H2CaGeO4 (Pm)

This crystal was built from H2CdGeO4 (Pm; itself made from HGaO2 by substitution) by replacing Cd by Ca.

The geometry is from PBEsol (VASP, 520 eV cutoff) under symmetry constraints. Single-point runs followed with the hybrid HSE06@PBE (GPAW). Values from the machine-learned potential MACE-MPA-0 follow a separate relaxation.

Computing times, on virtual CPUs of a shared server
Method | k-points | One run
PBEsol (VASP) | 6×9×5 | not given
HSE06@PBE (GPAW) | 3×5×3 | 2 min on 2 CPUs
MACE-MPA-0 | n/a | under 1 s on 1 CPU
One run is the wall time to compute the 8-atom cell from scratch, at fixed geometry with those k-points, plus any analysis of its bands, orbitals and charges, which differs between methods.

Band gap (eV): PBEsol gives 2.85, HSE06@PBE gives 4.70
Formation energy (eV/atom): PBEsol gives −1.877, MACE-MPA-0 gives −1.904
Volume per atom (Å³): PBEsol gives 9.15, MACE-MPA-0 gives 9.65
Bulk modulus (GPa): MACE-MPA-0 gives 104
Harmonic-mean electron mass (m_e): PBEsol gives 0.386
Harmonic-mean hole mass (m_e): PBEsol gives 1.81

In PBEsol the gap is indirect; the valence edge is mainly O p; the conduction edge is mainly Ge s and O s.

At 0 K, MACE-MPA-0 finds no imaginary vibration in a supercell of 64 atoms.

The crystal is monoclinic (Pm). Its primitive cell in POSCAR format:
H2CaGeO4
1.0
0 4.6238 0.003
3.0933 0 0
0 0.2245 -5.1196
H O Ge Ca
2 4 1 1
Direct
0.2835 0.5 0.0277
0.6986 0 0.5061
0.4973 0 0.6072
0.4402 0.5 0.1754
0.0065 0 0.3897
0.0721 0.5 0.826
0.2321 0.5 0.4989
0.7697 0 0.9957

Ca has 6 O at 2.24 to 2.40 Å; Ge has 6 O at 1.80 to 2.06 Å.